Relaxed structures: Au2CuSn3

In Au2CuSn3, every Au atom was replaced by Ag or In. Each began in the structure of Au2CuSn3, and the atoms and the lattice relaxed within its symmetry.

Ag2CuSn3 (P63/mmc), relaxed in PBEsol (VASP):
{"group": "P6_3/mmc", "cell": {"a": 4.252, "c": 16.111}, "sites": [["Ag", "4e", 0, 0, 0.1628], ["Cu", "2a", 0, 0, 0], ["Sn", "2d", "1/3", "2/3", 0.75], ["Sn", "4f", "1/3", "2/3", 0.0718]]}

In2CuSn3 (P63/mmc), relaxed in PBEsol (VASP):
{"group": "P6_3/mmc", "cell": {"a": 4.349, "c": 18.194}, "sites": [["Cu", "2a", 0, 0, 0], ["In", "4e", 0, 0, 0.1575], ["Sn", "2d", "1/3", "2/3", 0.75], ["Sn", "4f", "1/3", "2/3", 0.0561]]}

In2CuSn3 (P63/mmc), held on the lattice of Au2CuSn3, relaxed in r2SCAN (VASP):
{"group": "P6_3/mmc", "cell": {"a": 4.29, "c": 16.166}, "sites": [["Cu", "2a", 0, 0, 0], ["In", "4e", 0, 0, 0.1597], ["Sn", "2d", "1/3", "2/3", 0.75], ["Sn", "4f", "1/3", "2/3", 0.0598]]}

In2CuSn3 (P63/mmc), held on the lattice of Au2CuSn3, relaxed in PBEsol (VASP):
{"group": "P6_3/mmc", "cell": {"a": 4.266, "c": 16.029}, "sites": [["Cu", "2a", 0, 0, 0], ["In", "4e", 0, 0, 0.1595], ["Sn", "2d", "1/3", "2/3", 0.75], ["Sn", "4f", "1/3", "2/3", 0.0605]]}
